NaLaZrO4 (P4/nmm)

This crystal was built from NaLaTiO4 (P4/nmm) by replacing Ti by Hf, then replacing Hf by Zr.

Structure relaxed by r2SCAN in our DFT code. Also run on that structure: the hybrid HSE06 (VASP). Relaxed separately: PBEsol (our DFT code) and the machine-learned potential PET-OMat-S.

Computing times, on virtual CPUs of a shared AMD EPYC server
Method | k-points | One run
r2SCAN (our DFT code) | 8×8×2 | 63 s on 1 CPU
PBEsol (our DFT code) | 8×8×2 | 46 s on 1 CPU
r2SCAN (our DFT code, second run) | 8×8×2 | 42 s on 1 CPU
TASK (VASP) | 8×8×2 | not given
DD-PBE0 (VASP) | 5×5×1 | not given
HSE06 (VASP) | 5×5×1 | not given
HSE06+BSE (VASP) | 6×6×2 | not given
PET-OMat-S | n/a | under 1 s on 1 CPU
One run is the wall time to compute the 14-atom cell from scratch, at fixed geometry with those k-points, plus any analysis of its bands, orbitals and charges, which differs between methods. One run of DD-PBE0 (VASP) leaves out the run for its permittivity. The time of a method with +BSE in its name includes its semilocal bands and screening, but not the run whose gap it borrows.

The crystal is tetragonal, P4/nmm (No. 129, origin choice 1), with a = 3.920 Å, c = 13.713 Å. Its sites are O 2c (0, 1/2, 0.4347), 2c (0, 1/2, 0.0936), 4f (0, 0, 0.2780); Na 2c (1/2, 0, 0.0695); Zr 2c (0, 1/2, 0.2340); La 2c (1/2, 0, 0.3979). Zr has 5 O at 1.93 to 2.05 Å.

Property | r2SCAN | HSE06 | PBEsol | PET-OMat-S
Band gap (eV) | 3.79 | 4.94 | 3.31 | n/a
Formation energy (eV/atom) | −3.269 | n/a | −3.062 | n/a
Volume per atom (Å³) | 15.05 | n/a | 14.82 | 15.33
Harmonic-mean electron mass (m_e) | 0.995 | n/a | 0.998 | n/a
Highest TO phonon at Γ (cm⁻¹) | 786 | n/a | 771 | 760

In r2SCAN the gap is indirect; the valence edge is mainly O p; the conduction edge is mainly La d and La f.

At 0 K, r2SCAN finds it unstable, with imaginary vibration at the zone centre (down to 78i cm⁻¹).